Relaxed structures: ZnGa2O4

Hydrostatic pressure was applied to ZnGa2O4. The atoms and the lattice relaxed at each pressure.

ZnGa2O4 (Fd-3m), relaxed in r2SCAN (VASP):
{"group": "Fd-3m", "origin": 2, "cell": {"a": 8.348}, "sites": [["Ga", "16d", 0, 0, 0.5], ["O", "32e", 0.0115, 0.0115, 0.7385], ["Zn", "8a", 0.125, 0.125, 0.125]]}

ZnGa2O4 (Fd-3m), at 1.5 GPa, relaxed in r2SCAN (VASP):
{"group": "Fd-3m", "origin": 2, "cell": {"a": 8.327}, "sites": [["Ga", "16d", 0, 0, 0.5], ["O", "32e", 0.0115, 0.0115, 0.7385], ["Zn", "8a", 0.125, 0.125, 0.125]]}

ZnGa2O4 (Fd-3m), at 1.5 GPa, relaxed in PBEsol (VASP):
{"group": "Fd-3m", "origin": 2, "cell": {"a": 8.33}, "sites": [["Ga", "16d", 0, 0, 0.5], ["O", "32e", 0.0113, 0.0113, 0.7387], ["Zn", "8a", 0.125, 0.125, 0.125]]}

ZnGa2O4 (Fd-3m), at 3 GPa, relaxed in r2SCAN (VASP):
{"group": "Fd-3m", "origin": 2, "cell": {"a": 8.307}, "sites": [["Ga", "16d", 0, 0, 0.5], ["O", "32e", 0.0114, 0.0114, 0.7386], ["Zn", "8a", 0.125, 0.125, 0.125]]}

ZnGa2O4 (Fd-3m), at 3 GPa, relaxed in PBEsol (VASP):
{"group": "Fd-3m", "origin": 2, "cell": {"a": 8.309}, "sites": [["Ga", "16d", 0, 0, 0.5], ["O", "32e", 0.0112, 0.0112, 0.7388], ["Zn", "8a", 0.125, 0.125, 0.125]]}

ZnGa2O4 (Fd-3m), at 6 GPa, relaxed in r2SCAN (VASP):
{"group": "Fd-3m", "origin": 2, "cell": {"a": 8.27}, "sites": [["Ga", "16d", 0, 0, 0.5], ["O", "32e", 0.0112, 0.0112, 0.7388], ["Zn", "8a", 0.125, 0.125, 0.125]]}

ZnGa2O4 (Fd-3m), at 6 GPa, relaxed in PBEsol (VASP):
{"group": "Fd-3m", "origin": 2, "cell": {"a": 8.269}, "sites": [["Ga", "16d", 0, 0, 0.5], ["O", "32e", 0.011, 0.011, 0.739], ["Zn", "8a", 0.125, 0.125, 0.125]]}
